Relaxed structures: Ge2SSe3

In strained Ge2SSe3, one Se atom in 18 (site 1 of 2) was replaced by P or Br. All runs used one cell of 36 atoms, in which the atoms and the lattice normal to the strained plane relaxed.

Ge2SSe3 (C2), under +2% of biaxial strain in the (100) plane ({001} on the underlying tetragonal axes), relaxed in PBE (GPAW):
{"group": "C2", "cell": {"a": 10.981, "b": 6.189, "c": 6.064, "beta": 122.15}, "sites": [["Ge", "4c", 0.124, 0.8724, 0.8781], ["S", "2a", 0, 0.6632, 0], ["Se", "2b", 0, 0.0999, 0.5], ["Se", "4c", 0.2489, 0.621, 0.7666]]}

P substituting for Se (site 1 of 2) in Ge2SSe3 (C2), under +2% of biaxial strain in the (100) plane ({001} on the underlying tetragonal axes), 1 in 18, spin-polarized, relaxed in PBE (GPAW):
36
Lattice="9.284 3.1518 4.6429 -9.284 3.1518 4.6429 0 -5.8244 9.2549" pbc="T T T"
Se 0.723 -0.049 2.336
P -2.418 0.12 4.635
Se 3.719 0.12 4.635
S -5.166 3.122 4.648
S 1.015 3.149 4.64
Ge -3.852 1.624 5.758
Ge 2.309 1.685 5.794
Se -5.472 0.274 6.92
Se 0.723 0.289 6.935
Se 6.881 0.306 6.899
Se -2.403 3.085 7.014
Se 3.812 3.118 6.993
Ge -0.777 -4.342 8.097
Ge -6.975 1.707 8.12
Ge -0.803 1.707 8.132
Ge 5.432 1.767 8.155
Se 0.638 -2.792 9.263
S -8.269 0.242 9.273
S -2.081 0.215 9.28
S 4.118 0.269 9.265
Se 0.613 3.272 9.278
Ge -6.969 -1.223 10.413
Ge -0.777 -1.242 10.428
Ge 5.4 -1.21 10.398
Ge -0.803 4.837 10.425
Se -2.357 -2.65 11.582
Se 3.858 -2.617 11.573
Se -5.426 0.184 11.595
Se 0.746 0.187 11.602
Se 6.927 0.217 11.587
Ge -3.884 -1.223 12.771
Ge 2.315 -1.21 12.756
S 7.203 -2.648 13.888
Se -2.472 0.359 13.906
Se 3.722 0.359 13.906
Se 0.746 0.532 16.209

Br substituting for Se (site 1 of 2) in Ge2SSe3 (C2), under +2% of biaxial strain in the (100) plane ({001} on the underlying tetragonal axes), 1 in 18, spin-polarized, relaxed in PBE (GPAW):
36
Lattice="9.284 3.2026 4.7738 -9.284 3.2026 4.7738 0 -5.7232 9.3848" pbc="T T T"
Se 0.68 -0.055 2.384
Br -2.786 0.171 4.733
Se 3.632 0.171 4.733
S 7.229 3.158 4.771
Ge 2.256 1.753 5.892
Ge -3.841 2.03 6.152
Se 3.887 3.059 7.04
Se 0.68 0.396 7.082
Se -5.397 0.484 7.2
Se -2.227 3.413 7.317
Ge 5.443 1.513 8.088
Ge -0.791 -4.272 8.236
Ge -7.028 1.791 8.348
Ge -0.725 1.861 8.356
Se 0.582 -2.691 9.425
S 4.105 0.202 9.367
S -8.309 0.317 9.499
S -2.055 0.385 9.469
Se 0.75 3.373 9.507
Ge 5.401 -1.17 10.614
Ge -6.975 -1.122 10.627
Ge -0.791 -1.11 10.615
Ge -0.725 4.885 10.658
Se -2.227 3.333 11.696
Se -2.371 -2.462 11.822
Se -5.438 0.334 11.772
Se 0.772 0.31 11.766
Se 6.913 0.282 11.802
Se 3.846 -2.514 11.852
Ge 2.309 -1.058 12.998
Ge -3.883 -1.01 13.011
S 0.975 -2.497 14.126
Se -2.455 0.512 14.199
Se 3.69 0.512 14.199
S -5.179 -2.381 14.257
Se 0.772 0.713 16.632
